Computed properties of LaGdP2O8 (I-4m2)

LaGdP2O8 was modelled from LaGdAs2O8 (I-4m2; itself made from LaVO4 by substitution) by replacing As by P.

How was it computed?
PBEsol: plane-wave DFT (VASP), gave the structure
r2SCANh: hybrid DFT (VASP), at the PBEsol geometry
SevenNet-0: machine-learned potential, relaxed for itself

Computing times, on virtual CPUs of a shared server
Method | k-points | One run
PBEsol (VASP) | 5×5×5 | 2.3 min on 12 CPUs
r2SCAN+rVV10 (VASP) | 5×5×5 | 13 min on 4 CPUs
r2SCANh (VASP) | 3×3×3 | 12 min on 12 CPUs
SevenNet-0 | n/a | under 1 s on 1 CPU
One run is the wall time to compute the 12-atom cell from scratch, at fixed geometry with those k-points, plus any analysis of its bands, orbitals and charges, which differs between methods.

The formation energy's elemental references include orthorhombic P. PBEsol: Without U the 4f levels lie too near the Fermi level. r2SCANh: An open 4f shell can settle in one of several states. The spins were started parallel, and another order may lie lower.

Where are the atoms?
The crystal is tetragonal (I-4m2). Its primitive cell in fractional coordinates:
a, b, c = 5.889, 5.889, 5.889 Å; α, β, γ = 106°, 106°, 116.67°
O 0.5116 0.342 0.1696
O 0.0984 0.4235 0.3251
O 0.0984 0.7733 0.6749
O 0.1724 0.342 0.8304
O 0.658 0.8276 0.1696
O 0.2267 0.9016 0.3251
O 0.5765 0.9016 0.6749
O 0.658 0.4884 0.8304
P 0.25 0.75 0.5
P 0.5 0.5 0
La 0.75 0.25 0.5
Gd 0 0 0

What is known of its stability?
At 0 K, SevenNet-0 finds no imaginary vibration at the zone centre.

What does the calculation predict?
Property | PBEsol | r2SCANh | SevenNet-0
Band gap (eV) | 3.28 | 6.70 | n/a
Formation energy (eV/atom) | −3.106 | n/a | −3.046
Spin moment per atom (μB) | 0.58 | 0.58 | n/a
Volume per atom (Å³) | 12.95 | n/a | 13.39

In PBEsol the valence edge is mainly O p; the conduction edge is mainly Gd f.